Relaxed structures: Fe2Co3Cu3

In Fe2Co3Cu3, every Cu atom was replaced by Ni, Ag or Au. Each began in the structure of Fe2Co3Cu3, and the atoms and the lattice relaxed within its symmetry.

Fe2Co3Cu3 (P4mm), spin-polarized, relaxed in r2SCAN (our DFT code):
{"group": "P4mm", "cell": {"a": 3.538, "c": 7.281}, "sites": [["Co", "1b", 0.5, 0.5, 0.4932], ["Co", "2c", 0, 0.5, 0.7556], ["Cu", "1b", 0.5, 0.5, 0.0022], ["Cu", "2c", 0, 0.5, 0.2474], ["Fe", "1a", 0, 0, 0.5144], ["Fe", "1a", 0, 0, 0.9842]]}

Fe2Co3Ni3 (P4mm), spin-polarized, relaxed in r2SCAN (our DFT code):
{"group": "P4mm", "cell": {"a": 3.514, "c": 7.064}, "sites": [["Co", "1b", 0.5, 0.5, 0.4972], ["Co", "2c", 0, 0.5, 0.7514], ["Fe", "1a", 0, 0, 0.5007], ["Fe", "1a", 0, 0, 0.9983], ["Ni", "1b", 0.5, 0.5, 0.0019], ["Ni", "2c", 0, 0.5, 0.2496]]}

Fe2Co3Ag3 (P4mm), spin-polarized, relaxed in PBEsol (VASP):
{"group": "P4mm", "cell": {"a": 3.818, "c": 7.197}, "sites": [["Ag", "1b", 0.5, 0.5, 0.9847], ["Ag", "2c", 0, 0.5, 0.2643], ["Co", "1b", 0.5, 0.5, 0.534], ["Co", "2c", 0, 0.5, 0.7349], ["Fe", "1a", 0, 0, 0.538], ["Fe", "1a", 0, 0, 0.9449]]}

Fe2Co3Ag3 (P4mm), spin-polarized, relaxed in r2SCAN (our DFT code):
{"group": "P4mm", "cell": {"a": 3.943, "c": 7.082}, "sites": [["Ag", "1b", 0.5, 0.5, 0.9856], ["Ag", "2c", 0, 0.5, 0.2652], ["Co", "1b", 0.5, 0.5, 0.5359], ["Co", "2c", 0, 0.5, 0.7349], ["Fe", "1a", 0, 0, 0.5418], ["Fe", "1a", 0, 0, 0.9364]]}

Fe2Co3Au3 (P4mm), spin-polarized, relaxed in r2SCAN (our DFT code):
{"group": "P4mm", "cell": {"a": 3.954, "c": 7.081}, "sites": [["Au", "1b", 0.5, 0.5, 0.9792], ["Au", "2c", 0, 0.5, 0.2689], ["Co", "1b", 0.5, 0.5, 0.5316], ["Co", "2c", 0, 0.5, 0.7328], ["Fe", "1a", 0, 0, 0.5393], ["Fe", "1a", 0, 0, 0.9465]]}

Fe2Co3Ag3 (P4mm), held on the lattice of Fe2Co3Cu3, spin-polarized, relaxed in PBEsol (VASP):
{"group": "P4mm", "cell": {"a": 3.555, "c": 6.945}, "sites": [["Ag", "1b", 0.5, 0.5, 0.9842], ["Ag", "2c", 0, 0.5, 0.2612], ["Co", "1b", 0.5, 0.5, 0.5257], ["Co", "2c", 0, 0.5, 0.7381], ["Fe", "1a", 0, 0, 0.5308], ["Fe", "1a", 0, 0, 0.9608]]}

Fe2Co3Ag3 (P4mm), held on the lattice of Fe2Co3Cu3, spin-polarized, relaxed in r2SCAN (our DFT code):
{"group": "P4mm", "cell": {"a": 3.538, "c": 7.281}, "sites": [["Ag", "1b", 0.5, 0.5, 0.9871], ["Ag", "2c", 0, 0.5, 0.261], ["Co", "1b", 0.5, 0.5, 0.5248], ["Co", "2c", 0, 0.5, 0.7403], ["Fe", "1a", 0, 0, 0.531], ["Fe", "1a", 0, 0, 0.9545]]}
